Crystal record: Pd2MgCu3 (P4/mmm)

Pd2MgCu3 was derived from Pd2AgCu3 (P4/mmm) by replacing Ag by Mg.

Method
r2SCAN: meta-GGA DFT (our DFT code), gave the structure
HSE06: hybrid DFT (our DFT code), relaxed for itself
PET-OMAD-S: machine-learned potential, relaxed for itself
BEEF-vdW: plane-wave DFT (VASP), relaxed for itself

Computing times, on virtual CPUs of a shared Intel Xeon server
Method | k-points | One run
r2SCAN (our DFT code) | 13×13×5 | 84 s on 1 CPU
BEEF-vdW (VASP) | 13×13×5 | not given
r2SCAN+SOC (our DFT code) | 13×13×5 | 2.2 min on 2 CPUs
HSE06 (our DFT code) | 11×11×4 | 67 s on 6 CPUs
PET-OMAD-S | n/a | under 1 s on 1 CPU
One run is the wall time to compute the 6-atom cell from scratch, at fixed geometry with those k-points, plus any analysis of its bands, orbitals and charges, which differs between methods.

A machine-learned potential finds that this structure, once disturbed, distorts and gains at least 14 meV per atom. HSE06 tends to make a metal's bands too wide and its moments too large, so a GGA is often nearer to measurement. BEEF-vdW is a GGA with nonlocal correlation for dispersion forces, fitted with surface chemistry in mind. The density of states is a broadened average over interpolated bands, and can be 20% or more from the value at the Fermi level itself.

Structure
{"space_group": "P4/mmm (No. 123)", "abc_angstrom": [3.12, 3.12, 8.465], "angles": [90, 90, 90], "sites": [["Cu", "1c", 0.5, 0.5, 0], ["Cu", "2h", 0.5, 0.5, 0.3234], ["Pd", "2g", 0, 0, 0.1661], ["Mg", "1b", 0, 0, 0.5]]}

Stability
At 0 K, r2SCAN finds no imaginary vibration at the zone centre, though PBEsol in our DFT code finds it unstable against strain.

Properties
Formation energy (eV/atom): r2SCAN gives −0.146, HSE06 gives −0.234, PET-OMAD-S gives −0.141, BEEF-vdW gives −0.172
Volume per atom (Å³): r2SCAN gives 13.73, HSE06 gives 14.10, PET-OMAD-S gives 13.49, BEEF-vdW gives 14.60
Density of states at E_F (states/eV per atom): r2SCAN gives 0.31, HSE06 gives 0.24, BEEF-vdW gives 0.32
Highest phonon at Γ (cm⁻¹): r2SCAN gives 284, HSE06 gives 270, PET-OMAD-S gives 291

It has no band gap in r2SCAN. It has none in HSE06 either.